MgCd2Co3O6 (P3m1)

This crystal was modelled from MgCd2Zn3O6 (P3m1; itself made from ZnO by substitution) by replacing Zn by Co.

PBE: plane-wave DFT (VASP), gave the structure
MACE-MPA-0: machine-learned potential, relaxed for itself

Computing times, on virtual CPUs of a shared server
Method | k-points | One run
PBE (VASP) | 11×11×2 | 4.6 min on 8 CPUs
MACE-MPA-0 | n/a | under 1 s on 1 CPU
One run is the wall time to compute the 12-atom cell from scratch, at fixed geometry with those k-points, plus any analysis of its bands, orbitals and charges, which differs between methods.

The density of states is a broadened average over interpolated bands, and can be 20% or more from the value at the Fermi level itself. The orbitals' densities at the program's own Fermi level add up to more than the PBE density of states. Two such values in three are over 10% too low, and some by half. PBE often misses the gap of magnetic compounds like this one. The spins were started parallel, and another order may lie lower.

Property | PBE | MACE-MPA-0
Formation energy (eV/atom) | −1.055 | n/a
Spin moment per atom (μB) | 0.76 | n/a
Volume per atom (Å³) | 13.47 | 13.67
Bulk modulus (GPa) | n/a | 118
Density of states within 0.4 eV of E_F (states/eV per atom) | 0.40 | n/a

It has no band gap in PBE, and the states at the Fermi level are mainly Co d. Local-orbital PBE in the program CP2K has no result, as it didn't converge within the allowed steps.

At 0 K, MACE-MPA-0 finds no imaginary vibration in a supercell of 48 atoms.

The crystal is trigonal (P3m1). Its primitive cell in extended XYZ format, in Å:
12
Lattice="3.3469 0 0 -1.6734 2.8985 0 0 0 16.668" pbc="T T T"
O 1.673 0.966 4.713
O 0 1.932 2.206
O 1.673 0.966 10.555
O 0 1.932 8.014
O 1.673 0.966 15.595
O 0 1.932 13.08
Mg 0 1.932 11.084
Co 1.673 0.966 2.794
Co 1.673 0.966 8.577
Co 1.673 0.966 13.679
Cd 0 1.932 16.637
Cd 0 1.932 5.752